Trigonal KNaHg2Br6 from first principles

The starting structure is a calculated one from the Alexandria database (agm004955977).

How was it computed?
The geometry is from r2SCAN (our DFT code, 500 eV cutoff) under symmetry constraints. Values from the hybrid HSE06 (our DFT code) follow a separate relaxation.

Computing times, on virtual CPUs of a shared AMD EPYC server
Method | k-points | One run
r2SCAN (our DFT code) | 4×4×4 | 54 s on 1 CPU
r2SCAN (VASP) | 4×4×4 | not given
r2SCAN+SOC (our DFT code) | 4×4×4 | 61 s on 2 CPUs
HSE06 (our DFT code) | 4×4×4 | 55 s on 4 CPUs
HSE12+SOC (our DFT code) | 2×2×2 | 1.8 min on 2 CPUs
One run is the wall time to compute the 10-atom cell from scratch, at fixed geometry with those k-points, plus any analysis of its bands, orbitals and charges, which differs between methods. Semilocal runs correct the energies, forces and stresses of HSE12+SOC (our DFT code) for a coarse k-mesh, and a single run's time leaves them out.

Spin-orbit coupling is left out of the properties listed below, though the crystal holds Hg. The formation energy's elemental references include the Br2 molecule.

What does the calculation predict?
Property | Method and value
Band gap (eV) | r2SCAN gives 2.57, HSE06 gives 3.22
Formation energy (eV/atom) | r2SCAN gives −1.184, HSE06 gives −1.093
Volume per atom (Å³) | r2SCAN gives 35.43, HSE06 gives 36.25

In r2SCAN the gap is nearly direct; the valence edge is mainly Br p; the conduction edge is mainly Hg s and Br p.

What is known of its stability?
At 0 K, PBEsol in our DFT code finds no imaginary vibration at the zone centre, though the machine-learned potential PET-MAD-S 1.6 finds a vibration that is very soft or unstable.

Where are the atoms?
The crystal is trigonal (R-3). Its primitive cell in JSON:
{"lattice_angstrom": [[3.5817, 6.2036, 0.0], [7.1633, 0.0, 0.0], [-3.5817, -2.0679, -7.9724]], "species": ["Na", "K", "Br", "Br", "Br", "Br", "Br", "Br", "Hg", "Hg"], "fractional": [[0.5, 0.5, 0.5], [0.0, 0.0, 0.0], [0.4277, 0.7813, 0.2991], [0.5723, 0.2187, 0.7009], [0.09, 0.4277, 0.2991], [0.91, 0.5723, 0.7009], [0.7813, 0.09, 0.2991], [0.2187, 0.91, 0.7009], [0.1707, 0.1707, 0.5122], [0.8293, 0.8293, 0.4878]]}